Computed properties of Hf2ZrPd4Ge2Si2 (Immm)

Hf2ZrPd4Ge2Si2 was derived from Hf2ZrNi4Ge2Si2 (Immm) by replacing Ni by Pd.

The geometry is from r2SCAN (500 eV cutoff) under symmetry constraints. Values from the hybrid HSE06, PBEsol and the machine-learned potential PET-OMat-S follow a separate relaxation.

Computing times, on virtual CPUs of a shared AMD EPYC server
Method | k-points | One run
r2SCAN | 8×8×8 | 3.7 min on 1 CPU
PBEsol | 8×8×8 | 2.1 min on 1 CPU
r2SCAN+rVV10 | 8×8×8 | 72 s on 2 CPUs
HSE06 | 8×8×8 | 74 s on 16 CPUs
PET-OMat-S | n/a | under 1 s on 1 CPU
PBEsol+DMFT (w2dynamics) | 8×8×8 | not given
One run is the wall time to compute the 11-atom cell from scratch, at fixed geometry with those k-points, plus any analysis of its bands, orbitals and charges, which differs between methods. DMFT's k-points and times are for primitive cells, which can have fewer atoms, and one run covers its bands and all the iterations of its loop.

HSE06 tends to make a metal's bands too wide and its moments too large, so a GGA is often nearer to measurement. The density of states is a broadened average over interpolated bands, and can be 20% or more from the value at the Fermi level itself.

data_Hf2ZrPd4Ge2Si2
_symmetry_space_group_name_H-M 'Immm'
_symmetry_Int_Tables_number 71
_cell_length_a 3.981
_cell_length_b 6.823
_cell_length_c 13.233
_cell_angle_alpha 90
_cell_angle_beta 90
_cell_angle_gamma 90
loop_
_atom_site_label
_atom_site_fract_x
_atom_site_fract_y
_atom_site_fract_z
Si1 0.5 0 0.2142
Pd1 0 0.2032 0.1781
Ge1 0 0.3077 0
Zr1 0.5 0 0
Hf1 0 0 0.3764

At 0 K, PBEsol finds no imaginary vibration at the zone centre.

Property | Method and value
Formation energy (eV/atom) | r2SCAN gives −0.849, HSE06 gives −0.961, PBEsol gives −0.892, PET-OMat-S gives −0.817
Volume per atom (Å³) | r2SCAN gives 16.34, HSE06 gives 16.29, PBEsol gives 16.06, PET-OMat-S gives 16.61
Bulk modulus (GPa) | r2SCAN gives 172, PBEsol gives 176, PET-OMat-S gives 157
Density of states within 0.4 eV of E_F (states/eV per atom) | r2SCAN gives 0.30, HSE06 gives 0.22, PBEsol gives 0.33
Shear modulus (GPa) | r2SCAN gives 87, PBEsol gives 88, PET-OMat-S gives 71
Debye temperature from elasticity (K) | r2SCAN gives 387, PBEsol gives 388, PET-OMat-S gives 351

It has no band gap in r2SCAN. It has none in HSE06 either. Dynamical mean-field theory (PBEsol+DMFT in w2dynamics; U = 5.1 eV and J = 0.7 eV on Pd d) describes the paramagnet at 600 K. Such results depend on U and J. The paramagnet is a Fermi liquid. It has a mass enhancement of 1.0 and no large unscreened d moment.